Relaxed structures: CdCN2

In CdCN2, a fraction x of the Cd atoms was replaced by Ba. Every composition used one cell of 12 atoms with 3 of these sites, and the atoms and the lattice relaxed.

CdCN2 (C2/m), relaxed in PBEsol (VASP):
{"group": "C2/m", "cell": {"a": 6.123, "b": 3.535, "c": 5.257, "beta": 112.85}, "sites": [["C", "2d", 0, 0.5, 0.5], ["Cd", "2a", 0, 0, 0], ["N", "4i", 0.085, 0.5, 0.755]]}

CdCN2 (C2/m), relaxed in BEEF-vdW (VASP):
{"group": "C2/m", "cell": {"a": 6.292, "b": 3.633, "c": 5.325, "beta": 113.21}, "sites": [["C", "2d", 0, 0.5, 0.5], ["Cd", "2a", 0, 0, 0], ["N", "4i", 0.0841, 0.5, 0.7524]]}

BaCd2C3N6 (C2/m), relaxed in BEEF-vdW (VASP):
{"group": "C2/m", "cell": {"a": 6.634, "b": 11.505, "c": 5.487, "beta": 114.82}, "sites": [["Ba", "2a", 0, 0, 0], ["C", "2d", 0, 0.5, 0.5], ["C", "4h", 0, 0.189, 0.5], ["Cd", "4g", 0, 0.3341, 0], ["N", "4i", 0.0336, 0.5, 0.7395], ["N", "8j", 0.0961, 0.1877, 0.7477]]}

BaCd2C3N6 (C2/m), relaxed in r2SCAN (VASP):
{"group": "C2/m", "cell": {"a": 6.504, "b": 11.298, "c": 5.442, "beta": 114.83}, "sites": [["Ba", "2a", 0, 0, 0], ["C", "2d", 0, 0.5, 0.5], ["C", "4h", 0, 0.1908, 0.5], ["Cd", "4g", 0, 0.3344, 0], ["N", "4i", 0.026, 0.5, 0.7378], ["N", "8j", 0.0984, 0.1897, 0.7487]]}

Ba2CdC3N6 (C2/m), relaxed in BEEF-vdW (VASP):
{"group": "C2/m", "cell": {"a": 7.09, "b": 12.246, "c": 5.637, "beta": 116.61}, "sites": [["Ba", "4g", 0, 0.3322, 0], ["C", "2d", 0, 0.5, 0.5], ["C", "4h", 0, 0.1452, 0.5], ["Cd", "2a", 0, 0, 0], ["N", "4i", 0.1059, 0.5, 0.7442], ["N", "8j", 0.0571, 0.1476, 0.7421]]}

Ba2CdC3N6 (C2/m), relaxed in r2SCAN (VASP):
{"group": "C2/m", "cell": {"a": 6.991, "b": 12.13, "c": 5.641, "beta": 118.85}, "sites": [["Ba", "4g", 0, 0.3319, 0], ["C", "2d", 0, 0.5, 0.5], ["C", "4h", 0, 0.1438, 0.5], ["Cd", "2a", 0, 0, 0], ["N", "4i", 0.1049, 0.5, 0.7492], ["N", "8j", 0.0424, 0.1462, 0.739]]}

BaCN2 (C2/m), relaxed in PBEsol (VASP):
{"group": "C2/m", "cell": {"a": 7.366, "b": 4.253, "c": 5.645, "beta": 115.88}, "sites": [["Ba", "2a", 0, 0, 0], ["C", "2d", 0, 0.5, 0.5], ["N", "4i", 0.081, 0.5, 0.744]]}

BaCN2 (C2/m), relaxed in r2SCAN (VASP):
{"group": "C2/m", "cell": {"a": 7.447, "b": 4.3, "c": 5.676, "beta": 115.87}, "sites": [["Ba", "2a", 0, 0, 0], ["C", "2d", 0, 0.5, 0.5], ["N", "4i", 0.0809, 0.5, 0.7418]]}
